Relaxed structures: Ni3AuC

In Ni3AuC, one Au atom in 8 was replaced by Cu or Ga. All runs used one cell of 40 atoms, in which the atoms and the lattice relaxed.

Ni3AuC (Pm-3m), spin-polarized, relaxed in PBEsol:
{"group": "Pm-3m", "cell": {"a": 3.789}, "sites": [["Au", "1a", 0, 0, 0], ["C", "1b", 0.5, 0.5, 0.5], ["Ni", "3c", 0, 0.5, 0.5]]}

Ni3AuC (Pm-3m), spin-polarized, relaxed in HSE06 (doubtful):
{"group": "Pm-3m", "cell": {"a": 3.804}, "sites": [["Au", "1a", 0, 0, 0], ["C", "1b", 0.5, 0.5, 0.5], ["Ni", "3c", 0, 0.5, 0.5]]}

Cu substituting for Au in Ni3AuC (Pm-3m), 1 in 8, spin-polarized, relaxed in PBEsol:
{"group": "Pm-3m", "cell": {"a": 7.554}, "sites": [["Au", "1b", 0.5, 0.5, 0.5], ["Au", "3c", 0, 0.5, 0.5], ["Au", "3d", 0, 0, 0.5], ["C", "8g", 0.2497, 0.2497, 0.2497], ["Cu", "1a", 0, 0, 0], ["Ni", "12i", 0, 0.2403, 0.2403], ["Ni", "12j", 0.2517, 0.2517, 0.5]]}

Ga substituting for Au in Ni3AuC (Pm-3m), 1 in 8, spin-polarized, relaxed in PBEsol:
{"group": "Pm-3m", "cell": {"a": 7.563}, "sites": [["Au", "1b", 0.5, 0.5, 0.5], ["Au", "3c", 0, 0.5, 0.5], ["Au", "3d", 0, 0, 0.5], ["C", "8g", 0.2502, 0.2502, 0.2502], ["Ga", "1a", 0, 0, 0], ["Ni", "12i", 0, 0.239, 0.239], ["Ni", "12j", 0.2527, 0.2527, 0.5]]}

Ga substituting for Au in Ni3AuC (Pm-3m), 1 in 8, spin-polarized, relaxed in HSE06 (doubtful):
{"group": "Pm-3m", "cell": {"a": 7.592}, "sites": [["Au", "1b", 0.5, 0.5, 0.5], ["Au", "3c", 0, 0.5, 0.5], ["Au", "3d", 0, 0, 0.5], ["C", "8g", 0.2503, 0.2503, 0.2503], ["Ga", "1a", 0, 0, 0], ["Ni", "12i", 0, 0.2419, 0.2419], ["Ni", "12j", 0.2496, 0.2496, 0.5]]}
